Relaxed structures: ScNbO4

In ScNbO4, a fraction x of the Nb atoms was replaced by Ta. Every composition used one cell of 12 atoms with 2 of these sites, and the atoms and the lattice relaxed.

Sc2TaNbO8 (I-4), unstable to distortion according to a learned potential, relaxed in PBEsol (VASP):
{"group": "I-4", "cell": {"a": 4.981, "c": 10.392}, "sites": [["Nb", "2a", 0, 0, 0], ["O", "8g", 0.2047, 0.7561, 0.3439], ["O", "8g", 0.2065, 0.25, 0.906], ["Sc", "2b", 0, 0, 0.5], ["Sc", "2d", 0, 0.5, 0.75], ["Ta", "2c", 0, 0.5, 0.25]]}

ScTaO4 (I41/a), unstable to distortion according to a learned potential, relaxed in PBEsol (VASP):
{"group": "I4_1/a", "origin": 2, "cell": {"a": 4.982, "c": 10.374}, "sites": [["O", "16f", 0.2092, 0.0016, 0.2802], ["Sc", "4a", 0, 0.25, 0.125], ["Ta", "4b", 0, 0.25, 0.625]]}
